Relaxed structures: CoTe2

Films of CoTe2 were cut with (100) or (110) faces. Each has the bulk's composition, and bare surfaces. The in-plane lattice was held at the bulk's, and all atoms relaxed.

CoTe2 (C2/m), relaxed in r2SCAN (our DFT code):
{"group": "C2/m", "cell": {"a": 19.347, "b": 3.843, "c": 5.311, "beta": 90.17}, "sites": [["Co", "2a", 0, 0, 0], ["Co", "4i", 0.1587, 0.5, 0.5094], ["Te", "4i", 0.0453, 0.5, 0.2772], ["Te", "4i", 0.119, 0, 0.7847], ["Te", "4i", 0.2167, 0, 0.2701]]}

CoTe2 (C2/m), relaxed in PBEsol (our DFT code):
{"group": "C2/m", "cell": {"a": 19.109, "b": 3.807, "c": 5.205, "beta": 90.12}, "sites": [["Co", "2a", 0, 0, 0], ["Co", "4i", 0.1589, 0.5, 0.4947], ["Te", "4i", 0.0461, 0.5, 0.7265], ["Te", "4i", 0.1188, 0, 0.219], ["Te", "4i", 0.2181, 0, 0.7364]]}

CoTe2 (C2/m), relaxed in r2SCAN+rVV10 (our DFT code):
{"group": "C2/m", "cell": {"a": 19.276, "b": 3.826, "c": 5.266, "beta": 90.0}, "sites": [["Co", "2a", 0, 0, 0], ["Co", "4i", 0.1589, 0.5, 0.5077], ["Te", "4i", 0.0456, 0.5, 0.2768], ["Te", "4i", 0.1189, 0, 0.784], ["Te", "4i", 0.2173, 0, 0.2664]]}

CoTe2 (C2/m), relaxed in LDA (CP2K):
{"group": "C2/m", "cell": {"a": 19.129, "b": 3.801, "c": 5.244, "beta": 90.01}, "sites": [["Co", "2a", 0, 0, 0], ["Co", "4i", 0.1591, 0.5, 0.4937], ["Te", "4i", 0.0464, 0.5, 0.7263], ["Te", "4i", 0.1186, 0, 0.219], ["Te", "4i", 0.2179, 0, 0.7364]]}

The (100) surface of CoTe2 (C2/m), 9.6 Å film, relaxed in r2SCAN (our DFT code):
9
Lattice="3.8424 0 0 0 5.3114 0 0 0 21.3373" pbc="T T F"
Te 1.921 1.437 6.552
Co 0 2.612 7.704
Te 1.921 4.15 8.261
Te 0 1.439 9.826
Co 1.921 5.289 10.669
Te 0 3.827 11.511
Te 1.921 1.116 13.076
Co 0 2.654 13.634
Te 1.921 3.829 14.785

The (100) surface of CoTe2 (C2/m), 9.6 Å film, relaxed in PBEsol (our DFT code):
9
Lattice="3.8073 0 0 0 5.2046 0 0 0 21.3373" pbc="T T F"
Te 1.904 1.422 6.582
Co 0 2.574 7.726
Te 1.904 4.077 8.3
Te 0 1.401 9.821
Co 1.904 5.182 10.669
Te 0 3.76 11.516
Te 1.904 1.083 13.037
Co 0 2.586 13.611
Te 1.904 3.738 14.755

The (100) surface of CoTe2 (C2/m), 9.6 Å film, relaxed in r2SCAN+rVV10 (our DFT code):
9
Lattice="3.8261 0 0 0 5.2659 0 0 0 21.3373" pbc="T T F"
Te 1.913 1.415 6.556
Co 0 2.593 7.708
Te 1.913 4.119 8.272
Te 0 1.429 9.826
Co 1.913 5.243 10.669
Te 0 3.792 11.512
Te 1.913 1.102 13.065
Co 0 2.628 13.63
Te 1.913 3.806 14.782

The (100) surface of CoTe2 (C2/m), 9.6 Å film, relaxed in LDA (CP2K):
9
Lattice="3.8003 0 0 0 5.245 0 0 0 21.3373" pbc="T T F"
Te 1.9 1.441 6.565
Co 0 2.589 7.721
Te 1.9 4.106 8.298
Te 0 1.41 9.817
Co 1.9 5.223 10.669
Te 0 3.79 11.52
Te 1.9 1.094 13.039
Co 0 2.611 13.616
Te 1.9 3.76 14.773

The (110) surface of CoTe2 (C2/m), 10.0 Å film, relaxed in r2SCAN (our DFT code):
24
Lattice="5.3114 0.0142 0 0.0039 9.862 0 0 0 22.5754" pbc="T T F"
Te 3.464 4.166 6.471
Co 2.67 6.356 7.256
Te 1.558 8.544 7.32
Te 3.78 0.516 7.619
Co 2.623 2.647 8.305
Te 1.373 4.889 8.672
Te 4.211 6.857 8.992
Co 5.309 9.114 9.393
Te 1.108 1.475 9.843
Te 3.899 3.362 10.282
Co 2.716 5.72 10.695
Te 1.48 7.879 11.128
Te 3.833 9.6 11.447
Co 2.594 1.898 11.88
Te 1.41 4.256 12.294
Te 4.201 6.143 12.733
Co 0.004 8.365 13.182
Te 1.099 0.761 13.583
Te 3.936 2.728 13.904
Co 2.686 4.971 14.27
Te 1.53 7.101 14.957
Co 2.639 1.261 15.319
Te 3.755 8.935 15.256
Te 1.846 3.451 16.104

The (110) surface of CoTe2 (C2/m), 10.0 Å film, relaxed in PBEsol (our DFT code):
24
Lattice="5.2046 0.0004 0 -0.0214 9.7425 0 0 0 22.5754" pbc="T T F"
Te 3.471 4.117 6.566
Co 2.584 6.268 7.292
Te 1.48 8.431 7.367
Te 3.741 0.518 7.67
Co 2.613 2.612 8.347
Te 1.289 4.794 8.679
Te 4.098 6.771 9.025
Co -0.017 8.989 9.415
Te 1.11 1.449 9.855
Te 3.867 3.341 10.321
Co 2.624 5.638 10.692
Te 1.412 7.765 11.127
Te 3.749 9.489 11.449
Co 2.559 1.873 11.883
Te 1.316 4.171 12.254
Te 4.073 6.062 12.72
Co 5.179 8.265 13.16
Te 1.085 0.741 13.551
Te 3.894 2.717 13.896
Co 2.57 4.9 14.228
Te 1.442 6.993 14.905
Te 3.681 8.823 15.209
Co 2.599 1.244 15.284
Te 1.712 3.395 16.009

The (110) surface of CoTe2 (C2/m), 10.0 Å film, relaxed in r2SCAN+rVV10 (our DFT code):
24
Lattice="5.2658 0.0059 0 -0.0113 9.8259 0 0 0 22.5754" pbc="T T F"
Te 3.463 4.147 6.492
Co 2.638 6.329 7.257
Te 1.526 8.511 7.328
Te 3.76 0.517 7.631
Co 2.607 2.639 8.315
Te 1.342 4.865 8.672
Te 4.164 6.826 8.999
Co 5.251 9.073 9.4
Te 1.102 1.467 9.847
Te 3.88 3.351 10.292
Co 2.679 5.692 10.694
Te 1.455 7.844 11.127
Te 3.786 9.563 11.448
Co 2.573 1.889 11.882
Te 1.372 4.23 12.283
Te 4.15 6.114 12.728
Co 5.255 8.34 13.175
Te 1.088 0.756 13.576
Te 3.91 2.716 13.903
Co 2.645 4.942 14.26
Te 1.492 7.065 14.945
Te 3.715 8.896 15.247
Co 2.614 1.253 15.318
Te 1.789 3.435 16.083

The (110) surface of CoTe2 (C2/m), 10.0 Å film, relaxed in LDA (CP2K):
24
Lattice="5.245 0.0056 0 -0.0118 9.7526 0 0 0 22.5754" pbc="T T F"
Te 3.521 4.12 6.579
Co 2.615 6.262 7.311
Te 1.5 8.42 7.363
Te 3.766 0.525 7.672
Co 2.635 2.617 8.352
Te 1.29 4.798 8.686
Te 4.137 6.784 9.036
Co -0.008 8.995 9.41
Te 1.121 1.443 9.848
Te 3.902 3.348 10.32
Co 2.65 5.642 10.696
Te 1.429 7.769 11.127
Te 3.79 9.508 11.448
Co 2.581 1.883 11.879
Te 1.328 4.177 12.255
Te 4.11 6.082 12.727
Co 5.227 8.282 13.165
Te 1.094 0.741 13.539
Te 3.94 2.727 13.889
Co 2.596 4.907 14.224
Te 1.464 6.999 14.904
Te 3.719 8.857 15.213
Co 2.616 1.263 15.264
Te 1.709 3.404 15.997
